Relaxed structures: Ba3ZrTi2O9

Biaxial strain was applied to Ba3ZrTi2O9 in the (100) plane. Positive strain is tensile. Indices refer to the conventional cell of the ordered crystal (Cmm2). On the cubic axes of the simpler crystal in which Ti and Zr aren't told apart, (100) is of the type {110}. The atoms and the rest of the lattice relaxed, so that the only stress is the imposed one.

Ba3ZrTi2O9 (Cmm2), -0.8% biaxial strain in the (100) plane, relaxed in PBEsol (VASP):
{"group": "Cmm2", "cell": {"a": 5.724, "b": 16.961, "c": 4.125}, "sites": [["Ba", "2a", 0, 0, 0.5792], ["Ba", "4e", 0, 0.3305, 0.5841], ["O", "2b", 0, 0.5, 0.5698], ["O", "4c", 0.25, 0.25, 0.0629], ["O", "4e", 0, 0.1685, 0.5482], ["O", "8f", 0.2403, 0.0869, 0.0641], ["Ti", "4e", 0, 0.1685, 0.1055], ["Zr", "2b", 0, 0.5, 0.073]]}

Ba3ZrTi2O9 (Cmm2), +0.8% biaxial strain in the (100) plane, relaxed in PBEsol (VASP):
{"group": "Cmm2", "cell": {"a": 5.671, "b": 17.234, "c": 4.192}, "sites": [["Ba", "2a", 0, 0, 0.419], ["Ba", "4e", 0, 0.3306, 0.412], ["O", "2b", 0, 0.5, 0.4307], ["O", "4c", 0.25, 0.25, 0.9384], ["O", "4e", 0, 0.1687, 0.4579], ["O", "8f", 0.2408, 0.087, 0.9368], ["Ti", "4e", 0, 0.1686, 0.8903], ["Zr", "2b", 0, 0.5, 0.9258]]}

Ba3ZrTi2O9 (Cmm2), +1.6% biaxial strain in the (100) plane, relaxed in PBEsol (VASP):
{"group": "Cmm2", "cell": {"a": 5.647, "b": 17.371, "c": 4.225}, "sites": [["Ba", "2a", 0, 0, 0.418], ["Ba", "4e", 0, 0.3307, 0.4098], ["O", "2b", 0, 0.5, 0.4311], ["O", "4c", 0.25, 0.25, 0.9391], ["O", "4e", 0, 0.1688, 0.4609], ["O", "8f", 0.2411, 0.0871, 0.9373], ["Ti", "4e", 0, 0.1687, 0.8886], ["Zr", "2b", 0, 0.5, 0.925]]}

Ba3ZrTi2O9 (Cmm2), +1.6% biaxial strain in the (100) plane, other dimensions held, relaxed in PBEsol (VASP):
{"group": "Cmm2", "cell": {"a": 5.697, "b": 17.371, "c": 4.225}, "sites": [["Ba", "2a", 0, 0, 0.5825], ["Ba", "4e", 0, 0.3305, 0.5902], ["O", "2b", 0, 0.5, 0.5689], ["O", "4c", 0.25, 0.25, 0.0611], ["O", "4e", 0, 0.1688, 0.5385], ["O", "8f", 0.241, 0.0869, 0.0629], ["Ti", "4e", 0, 0.1686, 0.1113], ["Zr", "2b", 0, 0.5, 0.0749]]}
